Crystal record: FeTaN2 (P-6m2)

FeTaN2 was modelled from MnTaN2 (P-6m2; itself made from WC by substitution) by replacing Mn by Fe.

We optimised the atoms and lattice with plane-wave PBE in VASP, keeping the symmetry. For comparison we relaxed it with the machine-learned potential PET-OMat-S.

Computing times, on virtual CPUs of a shared server
Method | k-points | One run
PBE (VASP) | 14×14×6 | 82 s on 1 CPU
PET-OMat-S | n/a | under 1 s on 1 CPU
One run is the wall time to compute the 4-atom cell from scratch, at fixed geometry with those k-points, plus any analysis of its bands, orbitals and charges, which differs between methods.

The density of states is a broadened average over interpolated bands, and can be 20% or more from the value at the Fermi level itself. The Fermi velocity is from interpolated bands, which at times puts it 10 to 20% too low. Bulk FeTaN2 was computed with parallel spins. At its relaxed geometry under PBE, the lower of two antiparallel starts ends about 45 meV per magnetic atom higher, and no other order was tried.

The crystal is hexagonal (P-6m2). Its primitive cell in POSCAR format:
FeTaN2
1.0
2.9437 0 0
-1.4719 2.5493 0
0 0 5.48
N Fe Ta
2 1 1
Direct
0.6667 0.3333 0.2437
0.6667 0.3333 0.7563
0 0 0.5
0 0 0

At 0 K, PET-OMat-S finds no imaginary vibration in a supercell of 32 atoms.

Property | Method and value
Formation energy (eV/atom) | PBE gives −0.449, PET-OMat-S gives −0.491
Spin moment per atom (μB) | PBE gives 0.75
Volume per atom (Å³) | PBE gives 10.28, PET-OMat-S gives 10.26
Bulk modulus (GPa) | PET-OMat-S gives 262
Density of states at E_F (states/eV per atom) | PBE gives 0.33
Mean Fermi velocity (10⁵ m/s) | PBE gives 1.9

It has no band gap in PBE, and the states at the Fermi level are mainly Fe d, Ta d and N p. Local-orbital PBE in the program SIESTA disagrees on the formation energy, giving −0.672 eV/atom.